Relaxed structures: Zr27O49

Biaxial strain was applied to Zr27O49 in the (11-20) plane. Positive strain is tensile. The atoms and the rest of the lattice relaxed, so that the only stress is the imposed one.

Zr27O49 (P3m1), +1.6% biaxial strain in the (11-20) plane, other dimensions held, relaxed in r2SCAN (doubtful: the cells may differ in a second way, such as a distortion that only some of them made, so their differences needn't come from the stated change):
{"group": "Cm", "cell": {"a": 6.298, "b": 3.579, "c": 80.861, "beta": 90.0}, "sites": [["O", "2a", 0.0004, 0, 0.713], ["O", "2a", 0.0011, 0, 0.6574], ["O", "2a", 0.0026, 0, 0.269], ["O", "2a", 0.003, 0, 0.2123], ["O", "2a", 0.0045, 0, 0.6019], ["O", "2a", 0.0051, 0, 0.5462], ["O", "2a", 0.0054, 0, 0.3798], ["O", "2a", 0.0064, 0, 0.323], ["O", "2a", 0.0084, 0, 0.4909], ["O", "2a", 0.0099, 0, 0.4338], ["O", "2a", 0.1579, 0.5, 0.9721], ["O", "2a", 0.1582, 0.5, 0.9167], ["O", "2a", 0.1603, 0.5, 0.0833], ["O", "2a", 0.1615, 0.5, 0.8612], ["O", "2a", 0.1618, 0.5, 0.0262], ["O", "2a", 0.1621, 0.5, 0.8055], ["O", "2a", 0.1642, 0.5, 0.1384], ["O", "2a", 0.1657, 0.5, 0.7501], ["O", "2a", 0.1663, 0.5, 0.6944], ["O", "2a", 0.1684, 0.5, 0.2504], ["O", "2a", 0.1698, 0.5, 0.639], ["O", "2a", 0.1704, 0.5, 0.5833], ["O", "2a", 0.1713, 0.5, 0.3613], ["O", "2a", 0.1738, 0.5, 0.5278], ["O", "2a", 0.1744, 0.5, 0.4723], ["O", "2a", 0.3237, 0, 0.9536], ["O", "2a", 0.3263, 0, 0.0647], ["O", "2a", 0.3269, 0, 0.8983], ["O", "2a", 0.3274, 0, 0.8426], ["O", "2a", 0.3303, 0, 0.1816], ["O", "2a", 0.3309, 0, 0.7871], ["O", "2a", 0.3316, 0, 0.7314], ["O", "2a", 0.3334, 0, 0.2887], ["O", "2a", 0.3351, 0, 0.676], ["O", "2a", 0.3357, 0, 0.6203], ["O", "2a", 0.3361, 0, 0.3995], ["O", "2a", 0.3368, 0, 0.2317], ["O", "2a", 0.3392, 0, 0.5649], ["O", "2a", 0.3397, 0, 0.5092], ["O", "2a", 0.3399, 0, 0.3423], ["O", "2a", 0.3432, 0, 0.4531], ["O", "2a", 0.4885, 0.5, 0.992], ["O", "2a", 0.4912, 0.5, 0.1025], ["O", "2a", 0.4924, 0.5, 0.9354], ["O", "2a", 0.4927, 0.5, 0.8796], ["O", "2a", 0.495, 0.5, 0.0456], ["O", "2a", 0.4962, 0.5, 0.8242], ["O", "2a", 0.4969, 0.5, 0.7685], ["O", "2a", 0.4975, 0.5, 0.1583], ["Zr", "2a", 0.0029, 0, 0.6295], ["Zr", "2a", 0.0069, 0, 0.5183], ["Zr", "2a", 0.0104, 0, 0.2968], ["Zr", "2a", 0.0127, 0, 0.4076], ["Zr", "2a", 0.1599, 0.5, 0.8888], ["Zr", "2a", 0.1634, 0.5, 0.1109], ["Zr", "2a", 0.164, 0.5, 0.7776], ["Zr", "2a", 0.1653, 0.5, 0], ["Zr", "2a", 0.1682, 0.5, 0.6665], ["Zr", "2a", 0.1685, 0.5, 0.2223], ["Zr", "2a", 0.1705, 0.5, 0.3329], ["Zr", "2a", 0.1722, 0.5, 0.5554], ["Zr", "2a", 0.1737, 0.5, 0.4437], ["Zr", "2a", 0.3253, 0, 0.9258], ["Zr", "2a", 0.3256, 0, 0.0362], ["Zr", "2a", 0.3292, 0, 0.8147], ["Zr", "2a", 0.3327, 0, 0.1454], ["Zr", "2a", 0.3335, 0, 0.7035], ["Zr", "2a", 0.335, 0, 0.2596], ["Zr", "2a", 0.3376, 0, 0.5924], ["Zr", "2a", 0.338, 0, 0.3704], ["Zr", "2a", 0.3414, 0, 0.4814], ["Zr", "2a", 0.4906, 0.5, 0.9627], ["Zr", "2a", 0.4933, 0.5, 0.0737], ["Zr", "2a", 0.4945, 0.5, 0.8517], ["Zr", "2a", 0.4987, 0.5, 0.7406], ["Zr", "2a", 0.4998, 0.5, 0.1849]]}

Zr27O49 (P3m1), +1.6% biaxial strain in the (11-20) plane, other dimensions held, relaxed in PBEsol (doubtful: this method may have relaxed the cell to another structure than the given one):
{"group": "Cm", "cell": {"a": 6.265, "b": 3.56, "c": 80.535, "beta": 90.0}, "sites": [["O", "2a", 0.0007, 0, 0.713], ["O", "2a", 0.0014, 0, 0.6573], ["O", "2a", 0.0025, 0, 0.2689], ["O", "2a", 0.0026, 0, 0.2124], ["O", "2a", 0.0054, 0, 0.6019], ["O", "2a", 0.006, 0, 0.5462], ["O", "2a", 0.0064, 0, 0.3798], ["O", "2a", 0.0077, 0, 0.323], ["O", "2a", 0.01, 0, 0.4909], ["O", "2a", 0.0115, 0, 0.4337], ["O", "2a", 0.1565, 0.5, 0.9721], ["O", "2a", 0.157, 0.5, 0.9166], ["O", "2a", 0.1598, 0.5, 0.0832], ["O", "2a", 0.161, 0.5, 0.8612], ["O", "2a", 0.1612, 0.5, 0.0261], ["O", "2a", 0.1617, 0.5, 0.8054], ["O", "2a", 0.1633, 0.5, 0.1388], ["O", "2a", 0.1658, 0.5, 0.75], ["O", "2a", 0.1665, 0.5, 0.6943], ["O", "2a", 0.1679, 0.5, 0.2503], ["O", "2a", 0.1705, 0.5, 0.6389], ["O", "2a", 0.1712, 0.5, 0.5832], ["O", "2a", 0.1722, 0.5, 0.3612], ["O", "2a", 0.1751, 0.5, 0.5278], ["O", "2a", 0.1758, 0.5, 0.4722], ["O", "2a", 0.3223, 0, 0.9535], ["O", "2a", 0.3256, 0, 0.0645], ["O", "2a", 0.3261, 0, 0.8982], ["O", "2a", 0.3268, 0, 0.8425], ["O", "2a", 0.3298, 0, 0.1829], ["O", "2a", 0.3308, 0, 0.7871], ["O", "2a", 0.3315, 0, 0.7314], ["O", "2a", 0.3332, 0, 0.2887], ["O", "2a", 0.3356, 0, 0.676], ["O", "2a", 0.3363, 0, 0.6202], ["O", "2a", 0.3365, 0, 0.2319], ["O", "2a", 0.3371, 0, 0.3995], ["O", "2a", 0.3403, 0, 0.5649], ["O", "2a", 0.3409, 0, 0.5091], ["O", "2a", 0.3411, 0, 0.3424], ["O", "2a", 0.3448, 0, 0.453], ["O", "2a", 0.4871, 0.5, 0.9919], ["O", "2a", 0.4906, 0.5, 0.1021], ["O", "2a", 0.4913, 0.5, 0.9354], ["O", "2a", 0.4919, 0.5, 0.8795], ["O", "2a", 0.4946, 0.5, 0.0454], ["O", "2a", 0.4959, 0.5, 0.8241], ["O", "2a", 0.4963, 0.5, 0.1587], ["O", "2a", 0.4966, 0.5, 0.7684], ["Zr", "2a", 0.0034, 0, 0.6295], ["Zr", "2a", 0.0081, 0, 0.5184], ["Zr", "2a", 0.0093, 0, 0.2968], ["Zr", "2a", 0.0122, 0, 0.4076], ["Zr", "2a", 0.1591, 0.5, 0.8888], ["Zr", "2a", 0.1623, 0.5, 0.9999], ["Zr", "2a", 0.1628, 0.5, 0.1108], ["Zr", "2a", 0.1638, 0.5, 0.7777], ["Zr", "2a", 0.1678, 0.5, 0.2228], ["Zr", "2a", 0.1685, 0.5, 0.6666], ["Zr", "2a", 0.172, 0.5, 0.3332], ["Zr", "2a", 0.1732, 0.5, 0.5555], ["Zr", "2a", 0.1758, 0.5, 0.4439], ["Zr", "2a", 0.3242, 0, 0.9259], ["Zr", "2a", 0.3256, 0, 0.0362], ["Zr", "2a", 0.3289, 0, 0.8147], ["Zr", "2a", 0.3319, 0, 0.1446], ["Zr", "2a", 0.3336, 0, 0.7036], ["Zr", "2a", 0.3344, 0, 0.2598], ["Zr", "2a", 0.3383, 0, 0.5925], ["Zr", "2a", 0.3389, 0, 0.3705], ["Zr", "2a", 0.3427, 0, 0.4815], ["Zr", "2a", 0.4893, 0.5, 0.9627], ["Zr", "2a", 0.4926, 0.5, 0.0737], ["Zr", "2a", 0.4939, 0.5, 0.8518], ["Zr", "2a", 0.4987, 0.5, 0.7406], ["Zr", "2a", 0.4994, 0.5, 0.1846]]}
